Tetragonal LaIrGa3 from first principles

This crystal was derived from LaNiGa3 (I4mm) by replacing Ni by Ir.

Method
r2SCAN: meta-GGA DFT (our DFT code), gave the structure
HSE06: hybrid DFT (our DFT code), relaxed for itself

Computing times, on virtual CPUs of a shared AMD EPYC server
Method | k-points | One run
r2SCAN (our DFT code) | 9×9×9 | 48 s on 1 CPU
LAK (VASP) | 9×9×9 | not given
mBEEF (VASP) | 9×9×9 | not given
HSE06 (our DFT code) | 7×7×7 | 66 s on 4 CPUs
One run is the wall time to compute the 5-atom cell from scratch, at fixed geometry with those k-points, plus any analysis of its bands, orbitals and charges, which differs between methods.

The plasma energy is the unscreened one, from the bands' slopes on the Fermi surface, which was sampled on a fine grid of its own, and not on the k-mesh. It is not the plasmon's energy, which is shifted by transitions between bands. Among metals that have been measured, Drude fits to optical data mostly come within 10% of such values for simple and noble metals. They are up to about 40% lower for transition metals and their compounds, and lower still for strongly correlated ones. The mean over directions is a root mean square. Spin-orbit coupling can matter with Ir: in tests on metals with 5d elements, it lowered the plasma energy by 5% typically and 17% at most. The resistivity is only the part that phonons cause in a perfect, ordered crystal, by the Boltzmann equation with harmonic phonons and no thermal expansion. In tests, half of 74 compounds measured 1.1 to 2 times r2SCAN's value, or 1.2 to 2.1 times PBEsol's, in part from their defects. A quarter measured more, carbides often several times as much, and a few about a third less than was computed. Spin-orbit coupling is left out, and can matter with Ir: in tests with Ta, W, Re, Ir and Pt, leaving it out put the resistivity 4 to 36% low. The mean over directions is the inverse of the mean conductivity, and is near a polycrystal's value. HSE06 tends to make a metal's bands too wide and its moments too large, so a GGA is often nearer to measurement.

Structure
The crystal is tetragonal (I4mm). Its primitive cell in POSCAR format:
LaIrGa3
1.0
0 -4.3373 0
-4.3373 0 0
2.1687 -2.1687 -5.2856
Ir Ga La
1 3 1
Direct
0.3656 0.6344 0.2689
0.5961 0.4039 0.8078
0.7486 0.7514 0.5028
0.2486 0.2514 0.5028
0.0009 0.9991 0.9982

Properties
Property | r2SCAN | HSE06
Formation energy (eV/atom) | −0.745 | −0.765
Volume per atom (Å³) | 19.89 | 20.05
Resistivity from phonons at 300 K (mean over directions), in μΩ cm | 34.5 | n/a
Drude plasma energy (mean over directions), in eV | 4.89 | n/a

It has no band gap in r2SCAN. It has none in HSE06 either. Local-orbital vdW-DF2 in the program SIESTA disagrees on the volume per atom, giving 22.54 Å³.

Stability
At 0 K, r2SCAN finds no imaginary vibration in a supercell of 135 atoms.